Relaxed structures: Li2O

In Li2O, a fraction x of the Li atoms was replaced by Na. Every composition used one cell of 12 atoms with 8 of these sites, and the atoms and the lattice relaxed.

Li2O (Fm-3m), relaxed in PBE (VASP):
{"group": "Fm-3m", "cell": {"a": 4.626}, "sites": [["Li", "8c", 0.25, 0.25, 0.25], ["O", "4a", 0, 0, 0]]}

Li2O (Fm-3m), relaxed in PBEsol (GPAW):
{"group": "Fm-3m", "cell": {"a": 4.647}, "sites": [["Li", "8c", 0.25, 0.25, 0.25], ["O", "4a", 0, 0, 0]]}

NaLi7O4 (P-43m), relaxed in PBE (VASP):
{"group": "P-43m", "cell": {"a": 4.782}, "sites": [["Li", "1a", 0, 0, 0], ["Li", "3c", 0, 0.5, 0.5], ["Li", "3d", 0, 0, 0.5], ["Na", "1b", 0.5, 0.5, 0.5], ["O", "4e", 0.2382, 0.2382, 0.7618]]}

Na7LiO4 (P-43m), unstable to distortion according to a learned potential, relaxed in PBE (VASP):
{"group": "P-43m", "cell": {"a": 5.499}, "sites": [["Li", "1b", 0.5, 0.5, 0.5], ["Na", "1a", 0, 0, 0], ["Na", "3c", 0, 0.5, 0.5], ["Na", "3d", 0, 0, 0.5], ["O", "4e", 0.2583, 0.2583, 0.2583]]}

Na2O (Fm-3m), relaxed in PBE (VASP):
{"group": "Fm-3m", "cell": {"a": 5.594}, "sites": [["Na", "8c", 0.25, 0.25, 0.25], ["O", "4a", 0, 0, 0]]}
